Computed properties of Mn4ZnO8 (C2/m)

The starting structure is Materials Project mp-1392820.

PBE: plane-wave DFT (Quantum ESPRESSO), gave the structure
CHGNet 0.3.0: machine-learned potential, relaxed for itself

Computing times, on virtual CPUs of a shared server
Method | k-points | One run
PBE (Quantum ESPRESSO) | 7×7×7 | 5 min on 16 CPUs
CHGNet 0.3.0 | n/a | under 1 s on 1 CPU
One run is the wall time to compute the 13-atom cell from scratch, at fixed geometry with those k-points, plus any analysis of its bands, orbitals and charges, which differs between methods.

PBE often misses the gap of magnetic compounds like this one. The formation energy's elemental references include antiferromagnetic fcc Mn. Bulk Mn4ZnO8 was computed with one antiparallel order, which can lower its symmetry. At its relaxed geometry under PBE, the parallel order ends about 55 meV per magnetic atom higher, and no other order was tried.

Monoclinic, C2/m (No. 12), with a = 10.000 Å, b = 5.854 Å, c = 6.042 Å, β = 123.4°
O 8j (0.4788, 0.235, 0.207), 4i (0.2409, 0, 0.201), 4i (0.7300, 0, 0.190)
Mn 4e (1/4, 1/4, 0), 2b (0, 1/2, 0), 2a (0, 0, 0)
Zn 2d (0, 1/2, 1/2)

Property | PBE | CHGNet 0.3.0
Formation energy (eV/atom) | −1.591 | n/a
Spin moment per atom (μB) | 0.15 | n/a
Volume per atom (Å³) | 11.35 | 11.90
Bulk modulus (GPa) | n/a | 69

It has no band gap in PBE, and the states at the Fermi level are mainly Mn d.

At 0 K, CHGNet 0.3.0 finds no imaginary vibration at the zone centre.